Relaxed structures from a DFT study of SnO2 (P42/mnm) with Zr on 2.08% of the Sn sites (5.7×10²⁰ cm⁻³); periodic array of neutral dopants, at the undoped r2SCAN lattice

They can include metastable forms, forms that only their symmetry keeps from distorting, and reference structures, such as a clean host or a free molecule. Many lattices were held, and may come from another functional.

A doped cell (96 O, 47 Sn and 1 Zr atoms), relaxed in r2SCAN on the undoped crystal's lattice:
144
Lattice="-9.5187 9.5187 0 -9.5187 -9.5187 0 9.5187 0 9.6027" pbc="T T T"
O -8.043 -8.043 0
O -10.969 -6.224 0
O -6.204 -6.204 0
Sn -9.52 -4.761 0
Sn -4.759 -4.759 0
O -12.824 -3.305 0
O -8.063 -3.306 0
O -3.315 -3.315 0
O -15.742 -1.45 0
O -10.975 -1.456 0
O -6.213 -1.456 0
O -1.475 -1.475 0
Sn -14.28 -0.001 0
Sn -9.519 0 0
Sn -4.758 0.001 0
Zr 0 0 0
O -12.824 1.456 0
O -8.063 1.456 0
O -3.295 1.45 0
O -10.974 3.306 0
O -6.214 3.305 0
Sn -9.518 4.761 0
Sn -4.759 4.759 0
O -8.068 6.224 0
Sn -7.128 -7.128 1.601
O -8.595 -5.684 1.601
O -10.445 -3.836 1.599
O -5.684 -3.835 1.603
Sn -11.899 -2.381 1.6
Sn -7.138 -2.38 1.599
Sn -2.391 -2.391 1.601
O -13.355 -0.926 1.599
O -8.594 -0.925 1.598
O -3.834 -0.924 1.601
O -15.203 0.924 1.601
O -10.444 0.925 1.598
O -5.682 0.926 1.599
O -0.932 0.932 1.627
Sn -11.899 2.38 1.599
Sn -7.138 2.381 1.6
Sn -2.383 2.383 1.608
O -13.353 3.835 1.603
O -8.593 3.836 1.599
O -3.836 3.836 1.6
O -10.443 5.684 1.601
O -5.683 5.683 1.6
Sn -7.136 7.136 1.608
O -8.586 8.586 1.627
O -6.213 -6.213 3.205
Sn -9.52 -4.759 3.201
Sn -4.759 -4.759 3.201
O -8.064 -3.305 3.199
O -3.305 -3.305 3.205
O -10.974 -1.455 3.198
O -6.214 -1.455 3.199
O -1.456 -1.456 3.197
Sn -14.277 -0.001 3.201
Sn -9.519 0 3.194
Sn -4.76 0.001 3.201
Sn 0 0 3.218
O -12.824 1.455 3.199
O -8.064 1.455 3.198
O -3.313 1.462 3.207
O 1.456 1.456 3.197
O -10.974 3.305 3.199
O -6.215 3.304 3.202
O -1.462 3.313 3.207
Sn -9.518 4.759 3.201
Sn -4.759 4.759 3.203
O -8.057 6.206 3.207
O -3.304 6.215 3.202
O -6.206 8.057 3.207
Sn -2.381 -7.138 4.798
O -3.836 -5.683 4.8
O -10.441 -3.832 4.803
O -5.683 -3.836 4.8
O -0.922 -3.832 4.8
Sn -11.896 -2.377 4.801
Sn -7.138 -2.381 4.798
Sn -2.377 -2.377 4.802
Sn 2.381 -2.381 4.805
O -13.35 -0.922 4.803
O -8.593 -0.926 4.791
O -3.832 -0.922 4.8
O 0.926 -0.926 4.812
O -10.444 0.926 4.791
O -5.687 0.922 4.803
O -0.926 0.926 4.812
O 3.832 0.922 4.8
Sn -7.141 2.377 4.801
Sn -2.381 2.381 4.805
Sn 2.377 2.377 4.802
O -8.597 3.832 4.803
O -3.836 3.836 4.803
O 0.922 3.832 4.8
O -5.683 5.683 4.803
O -3.313 -8.057 6.396
O -6.215 -6.215 6.401
O -1.462 -6.206 6.396
Sn -4.759 -4.759 6.4
Sn -0.001 -4.759 6.401
O -8.057 -3.313 6.396
O -3.304 -3.304 6.401
O 1.455 -3.305 6.404
O -10.974 -1.456 6.405
O -6.206 -1.462 6.396
O -1.455 -1.455 6.404
O 3.305 -1.455 6.404
Sn -9.519 0 6.385
Sn -4.759 -0.001 6.401
Sn 0 0 6.409
Sn 4.759 0.001 6.401
O -8.063 1.456 6.405
O -3.305 1.455 6.404
O 1.455 1.455 6.404
O -6.213 3.305 6.398
O -1.455 3.305 6.404
Sn -4.759 4.759 6.402
Sn 0.001 4.759 6.401
O -3.305 6.213 6.398
O -0.932 -8.586 7.975
Sn -2.383 -7.136 7.995
O -3.836 -5.683 8.002
O 0.924 -5.684 8.002
O -5.683 -3.836 8.002
O -0.926 -3.836 8.003
O 3.835 -3.835 8
Sn -7.136 -2.383 7.995
Sn -2.381 -2.381 8.003
Sn 2.38 -2.38 8.003
O -8.586 -0.932 7.975
O -3.836 -0.926 8.003
O 0.925 -0.925 8.005
O 5.684 -0.924 8.002
O -5.684 0.924 8.002
O -0.925 0.925 8.005
O 3.836 0.926 8.003
Sn -7.128 2.391 8.001
Sn -2.38 2.38 8.003
Sn 2.381 2.381 8.003
O -3.835 3.835 8
O 0.926 3.836 8.003
O -0.924 5.684 8.002
Sn -2.391 7.128 8.001
